Relaxed structures: CdI2

Sheets with different numbers of (0001) layers were taken from layered CdI2, stacked as in the bulk. Each sheet stands free in vacuum, and its atoms and in-plane lattice relaxed.

CdI2 (P63mc), relaxed in r2SCAN+D3(BJ) (VASP):
{"group": "P6_3mc", "cell": {"a": 4.257, "c": 13.813}, "sites": [["Cd", "2b", "1/3", "2/3", 0.5], ["I", "2a", 0, 0, 0.3754], ["I", "2b", "1/3", "2/3", 0.1245]]}

A sheet of CdI2 (P63mc), 1 layer, relaxed in r2SCAN+D3(BJ) (VASP):
3
Lattice="4.2575 0 0 -2.1288 3.6871 0 0 0 16.4636" pbc="T T F"
I 2.129 1.229 6.504
Cd 0 2.458 8.231
I 0 0 9.959

A sheet of CdI2 (P63mc), 2 layers, relaxed in r2SCAN+D3(BJ) (VASP):
6
Lattice="4.257 0 0 -2.1285 3.6867 0 0 0 23.2754" pbc="T T F"
I 2.128 1.229 6.441
Cd 0 2.458 8.168
I 0 0 9.89
I 0 2.458 13.384
Cd 2.128 1.229 15.107
I 0 0 16.834

A sheet of CdI2 (P63mc), 3 layers, relaxed in r2SCAN+D3(BJ) (VASP):
9
Lattice="4.2556 0 0 -2.1278 3.6854 0 0 0 30.0872" pbc="T T F"
I 2.128 1.228 6.374
Cd 0 2.457 8.101
I 0 0 9.825
I 0 2.457 13.32
Cd 2.128 1.228 15.042
I 0 0 16.765
I 2.128 1.228 20.262
Cd 0 2.457 21.986
I 0 0 23.713
